Relaxed structures: Nb3WMn8

In Nb3WMn8, one Mn atom in 24 (site 2 of 4) was replaced by Fe or Cu. All runs used one cell of 36 atoms, in which the atoms and the lattice relaxed.

Fe substituting for Mn (site 2 of 4) in Nb3WMn8 (P3m1), 1 in 24, spin-polarized, relaxed in r2SCAN (doubtful):
{"group": "P31m", "cell": {"a": 8.576, "c": 7.828}, "sites": [["Fe", "1a", 0, 0, 0.94], ["Mn", "1a", 0, 0, 0.4397], ["Mn", "2b", "1/3", "2/3", 0.4391], ["Mn", "2b", "1/3", "2/3", 0.9403], ["Mn", "3c", 0, 0.1676, 0.6923], ["Mn", "3c", 0, 0.8315, 0.1884], ["Mn", "6d", 0.1631, 0.6681, 0.1884], ["Mn", "6d", 0.164, 0.4964, 0.6918], ["Nb", "3c", 0, 0.3284, 0.9957], ["Nb", "3c", 0, 0.3332, 0.3808], ["Nb", "3c", 0, 0.6651, 0.5086], ["W", "3c", 0, 0.6701, 0.8752]]}

Fe substituting for Mn (site 2 of 4) in Nb3WMn8 (P3m1), 1 in 24, spin-polarized, relaxed in PBEsol:
{"group": "P31m", "cell": {"a": 8.184, "c": 7.771}, "sites": [["Fe", "1a", 0, 0, 0.9409], ["Mn", "1a", 0, 0, 0.4417], ["Mn", "2b", "1/3", "2/3", 0.441], ["Mn", "2b", "1/3", "2/3", 0.9409], ["Mn", "3c", 0, 0.1719, 0.1886], ["Mn", "3c", 0, 0.8286, 0.6927], ["Mn", "6d", 0.1611, 0.4951, 0.1878], ["Mn", "6d", 0.1615, 0.6657, 0.6924], ["Nb", "3c", 0, 0.333, 0.5044], ["Nb", "3c", 0, 0.6667, 0.3767], ["Nb", "3c", 0, 0.6684, 0.0008], ["W", "3c", 0, 0.333, 0.8751]]}

Cu substituting for Mn (site 2 of 4) in Nb3WMn8 (P3m1), 1 in 24, relaxed in r2SCAN:
{"group": "P31m", "cell": {"a": 8.213, "c": 7.842}, "sites": [["Cu", "1a", 0, 0, 0.9404], ["Mn", "1a", 0, 0, 0.443], ["Mn", "2b", "1/3", "2/3", 0.442], ["Mn", "2b", "1/3", "2/3", 0.9439], ["Mn", "3c", 0, 0.1733, 0.1909], ["Mn", "3c", 0, 0.8271, 0.6908], ["Mn", "6d", 0.1593, 0.4955, 0.1873], ["Mn", "6d", 0.1607, 0.6638, 0.6934], ["Nb", "3c", 0, 0.3337, 0.503], ["Nb", "3c", 0, 0.6673, 0.377], ["Nb", "3c", 0, 0.6689, 0.0018], ["W", "3c", 0, 0.3326, 0.8709]]}

Cu substituting for Mn (site 2 of 4) in Nb3WMn8 (P3m1), 1 in 24, relaxed in PBEsol:
{"group": "P31m", "cell": {"a": 8.179, "c": 7.796}, "sites": [["Cu", "1a", 0, 0, 0.9407], ["Mn", "1a", 0, 0, 0.4421], ["Mn", "2b", "1/3", "2/3", 0.4409], ["Mn", "2b", "1/3", "2/3", 0.9423], ["Mn", "3c", 0, 0.1727, 0.6904], ["Mn", "3c", 0, 0.8267, 0.1917], ["Mn", "6d", 0.1601, 0.6644, 0.1875], ["Mn", "6d", 0.1611, 0.4967, 0.6928], ["Nb", "3c", 0, 0.3313, 0.0019], ["Nb", "3c", 0, 0.3333, 0.3769], ["Nb", "3c", 0, 0.6665, 0.5039], ["W", "3c", 0, 0.6662, 0.8723]]}

Cu substituting for Mn (site 2 of 4) in Nb3WMn8 (P3m1), 1 in 24, relaxed in HSE06:
{"group": "P31m", "cell": {"a": 8.133, "c": 7.878}, "sites": [["Cu", "1a", 0, 0, 0.0678], ["Mn", "1a", 0, 0, 0.5488], ["Mn", "2b", "1/3", "2/3", 0.0344], ["Mn", "2b", "1/3", "2/3", 0.5461], ["Mn", "3c", 0, 0.1681, 0.814], ["Mn", "3c", 0, 0.8257, 0.3153], ["Mn", "6d", 0.1583, 0.4949, 0.8106], ["Mn", "6d", 0.1608, 0.6633, 0.302], ["Nb", "3c", 0, 0.343, 0.5052], ["Nb", "3c", 0, 0.6664, 0.9989], ["Nb", "3c", 0, 0.6758, 0.6271], ["W", "3c", 0, 0.3265, 0.1408]]}
